Relaxed structures: KMnAs

In KMnAs, every Mn atom was replaced by V, Cr or Cd. Each began in the structure of KMnAs, and the atoms and the lattice relaxed within its symmetry.

KVAs (P4/nmm), relaxed in PBEsol (VASP):
{"group": "P4/nmm", "origin": 2, "cell": {"a": 3.845, "c": 10.88}, "sites": [["As", "2c", 0.25, 0.25, 0.8551], ["K", "2c", 0.25, 0.25, 0.3026], ["V", "2a", 0.25, 0.75, 0]]}

KCdAs (P4/nmm), relaxed in PBEsol (VASP):
{"group": "P4/nmm", "origin": 2, "cell": {"a": 4.521, "c": 7.903}, "sites": [["As", "2c", 0.25, 0.25, 0.7926], ["Cd", "2a", 0.25, 0.75, 0], ["K", "2c", 0.25, 0.25, 0.3479]]}

KCdAs (P4/nmm), held on the lattice of KMnAs, relaxed in PBEsol (VASP):
{"group": "P4/nmm", "origin": 2, "cell": {"a": 4.176, "c": 8.011}, "sites": [["As", "2c", 0.25, 0.25, 0.7827], ["Cd", "2a", 0.25, 0.75, 0], ["K", "2c", 0.25, 0.25, 0.3599]]}
